Relaxed structures: Sn2S3Se

Films of Sn2S3Se with (110) faces were cut to different thicknesses. Each has the bulk's composition, and bare surfaces. Indices refer to the conventional cell of the ordered crystal (Imm2). On the cubic axes of the simpler crystal in which S and Se aren't told apart, (110) is of the type {100}. The in-plane lattice was held at the bulk's, and all atoms relaxed.

The (110) surface of Sn2S3Se (Imm2), 5.2 Å film, relaxed in PBEsol (GPAW):
12
Lattice="7.3962 -0.0001 0 -0.0182 7.3962 0 0 0 15.7121" pbc="T T F"
Se 3.746 1.803 6.321
S 0.046 1.631 6.435
S 0.034 5.634 6.432
S 3.731 5.574 6.462
Sn 2.022 7.325 6.803
Sn 5.435 7.325 6.79
Sn 0.033 1.931 8.91
Sn 0.025 5.343 8.922
S 5.675 3.635 9.25
S 1.722 7.337 9.277
S 5.725 7.334 9.281
Se 1.904 3.641 9.391

The (110) surface of Sn2S3Se (Imm2), 10.5 Å film, relaxed in PBEsol (GPAW):
24
Lattice="7.3962 -0.0001 0 -0.0182 7.3962 0 0 0 20.9544" pbc="T T F"
Se 3.732 1.743 6.171
S 3.722 5.562 6.454
S 0.028 1.633 6.583
S 0.019 5.612 6.579
Sn 1.994 7.308 6.777
Sn 5.441 7.311 6.788
Se 2.004 3.64 9.064
Sn 0.062 1.795 9.153
S 5.665 3.632 9.196
Sn 0.053 5.485 9.18
S 1.848 7.346 9.262
S 5.638 7.338 9.277
S 3.8 1.794 11.677
S 3.799 5.4 11.693
S 0.094 1.812 11.758
Sn 1.942 3.6 11.775
Sn 5.648 3.6 11.801
Se 0.092 5.546 11.891
Sn 3.774 1.596 14.166
Sn 3.761 5.546 14.177
S 2.069 3.567 14.375
S 5.487 3.566 14.372
S 2.01 7.269 14.501
Se 5.587 7.27 14.784

The (110) surface of Sn2S3Se (Imm2), 15.7 Å film, relaxed in PBEsol (GPAW):
36
Lattice="7.3962 -0.0001 0 -0.0182 7.3962 0 0 0 26.1967" pbc="T T F"
Se 3.729 1.743 6.171
S 3.717 5.561 6.446
S 0.024 1.631 6.588
S 0.015 5.608 6.575
Sn 1.992 7.308 6.779
Sn 5.435 7.31 6.79
Se 2.007 3.626 9.07
Sn 0.058 1.785 9.161
S 5.65 3.622 9.202
Sn 0.052 5.472 9.169
S 1.846 7.336 9.261
S 5.634 7.327 9.276
S 0.086 1.818 11.748
S 3.788 1.788 11.822
Sn 1.96 3.592 11.788
Sn 5.622 3.596 11.8
S 3.786 5.394 11.821
Se 0.092 5.526 11.857
Se 5.727 7.283 14.34
Sn 3.806 1.75 14.408
S 1.998 3.574 14.375
S 5.604 3.58 14.376
Sn 3.802 5.412 14.397
S 2.019 7.267 14.448
S 0.155 1.645 16.936
S 0.137 5.433 16.921
S 3.828 5.44 16.994
Sn 1.986 7.239 17.036
Sn 5.673 7.242 17.028
Se 3.841 1.797 17.127
Sn 0.127 1.791 19.418
Sn 0.12 5.234 19.407
S 1.832 7.205 19.609
S 5.809 7.206 19.622
S 5.772 3.511 19.751
Se 1.954 3.514 20.026
